Computed properties of Ti3VCo8Sn4 (Pm-3m)

Ti3VCo8Sn4 was built from VFe2Sn (Fm-3m) by replacing Fe by Co, then replacing 75% of the V by Ti in an ordered pattern.

The geometry is from PBEsol (VASP, 500 eV cutoff) under symmetry constraints. Values from the machine-learned potential MACE-MPA-0 follow a separate relaxation.

Computing times, on virtual CPUs of a shared Intel Xeon server
Method | k-points | One run
PBEsol (VASP) | 5×5×5 | 2.3 min on 6 CPUs
MACE-MPA-0 | n/a | under 1 s on 1 CPU
One run is the wall time to compute the 16-atom cell from scratch, at fixed geometry with those k-points, plus any analysis of its bands, orbitals and charges, which differs between methods.

The density of states is a broadened average over interpolated bands, and can be 20% or more from the value at the Fermi level itself. Bulk Ti3VCo8Sn4 was computed with parallel spins. At its relaxed geometry under PBEsol, one antiparallel start ends about 70 meV per magnetic atom higher, and no other order was tried. A review of the runs doubts the spin moment per atom from PBEsol (VASP), as the smearing may have much effect on the result.

The crystal is cubic (Pm-3m). Its primitive cell in extended XYZ format, in Å:
16
Lattice="0 5.9875 0 0 0 5.9875 5.9875 0 0" pbc="T T T"
Ti 0 0 0
Ti 2.994 0 2.994
Ti 2.994 2.994 0
V 0 2.994 2.994
Co 4.504 4.477 4.477
Co 1.483 4.477 1.51
Co 1.483 1.51 4.477
Co 4.504 1.51 1.51
Co 1.483 1.51 1.51
Co 4.504 1.51 4.477
Co 4.504 4.477 1.51
Co 1.483 4.477 4.477
Sn 2.994 2.994 2.994
Sn 0 2.994 0
Sn 0 0 2.994
Sn 2.994 0 0

At 0 K, MACE-MPA-0 finds no imaginary vibration at the zone centre.

Property | PBEsol | MACE-MPA-0
Formation energy (eV/atom) | −0.352 | −0.293
Spin moment per atom (μB) | 0.55 | n/a
Volume per atom (Å³) | 13.42 | 13.78
Bulk modulus (GPa) | n/a | 170
Density of states within 0.4 eV of E_F (states/eV per atom) | 0.77 | n/a

It has no band gap in PBEsol, and the states at the Fermi level are mainly Co d and V d. In Quantum ESPRESSO, PBEsol gives a formation energy of −0.311 eV/atom.